Relaxed structures: LuHf2Zr

In LuHf2Zr, a fraction x of the Lu atoms was replaced by Y. Every composition used one cell of 16 atoms with 4 of these sites, and the atoms and the lattice relaxed.

YLuHf4Zr2 (Pmm2), relaxed in PBEsol (VASP):
{"group": "Pmm2", "cell": {"a": 3.231, "b": 10.258, "c": 5.6}, "sites": [["Hf", "2g", 0, 0.2416, 0.6648], ["Hf", "2h", 0.5, 0.2399, 0.1686], ["Lu", "1d", 0.5, 0.5, 0.4996], ["Y", "1b", 0, 0.5, 0.0003], ["Zr", "1a", 0, 0, 0.9994], ["Zr", "1c", 0.5, 0, 0.5005]]}
